Cubic Eu3Ru6Al2 from first principles

The starting structure is that of Tm3Ni6Al2 (Im-3m), with Tm replaced by Eu, and Ni replaced by Ru.

VASP relaxed the atoms and the lattice in PBE+U, with PBE PAW potentials (Al, Ru_pv, Eu), a 520 eV cutoff, Gaussian smearing of 0.1 eV, U = 6 eV on Eu f and 4×4×4 k-points along the computed cell's own vectors. The spins are collinear and spin–orbit coupling is left out, so no moment has an orbital part. An atom's moment is the part within a sphere round it, so the atoms' moments needn't add up to the cell's. In a test, a search of spin orders like the one below ended with antiparallel spins for three in four known antiferromagnets, and with parallel ones for seven in eight ferromagnets.

Computing times, on virtual CPUs of a shared server
Method | k-points | Work | Runs | Total CPU time
PBE+U (VASP) | 4×4×4 | 1 cell of 22 atoms, relaxed | 5 | 43 h
A total includes any relaxation, mostly from another method's geometry, and further runs for band edges, spin states, other properties or references, whose cells and meshes can differ.

The PBE+U formation energy is against the pure elements, each relaxed by the same method, and has no fitted corrections. In a test on known compounds, such values lay typically 0.05 eV per atom from measured enthalpies, and over 0.18 in one case of ten.

The crystal is cubic, Im-3m (No. 229), with a = 9.336 Å. These and the sites are of the conventional cell, and the computed one has 22 atoms.

Element | Site | Position | Spin moment in PBE+U (μB)
Al | 8c | 1/4, 1/4, 1/4 | 0.01
Ru | 24h | 0, 0.3473, 0.3473 | 0.06
Eu | 12e | 0, 0, 0.2646 | 6.78

Net spin moment of the 22-atom cell: PBE+U gives 45.37 μB
Formation energy: PBE+U gives 0.032 eV/atom
Volume: PBE+U gives 18.50 Å³ per atom

In PBE+U the state given has parallel spins, and no gap or one of under 0.1 eV. Its spins started with sizes of 7 μB on Eu. The crystal was first relaxed from a start with parallel spins, and two other patterns of signs were then tried at that geometry. The first state is the one given. The nearest other had antiparallel spins that don't cancel, with a net moment of 31.30 μB for this cell, and lay 28 meV per atom of Eu above it. An order that wasn't tried may lie lower. The relaxation kept the symmetry of the atoms and their starting spins. Any distortions of under 0.02 Å were then averaged out.

As the formation energy is positive, the crystal is unstable against its elements in this method.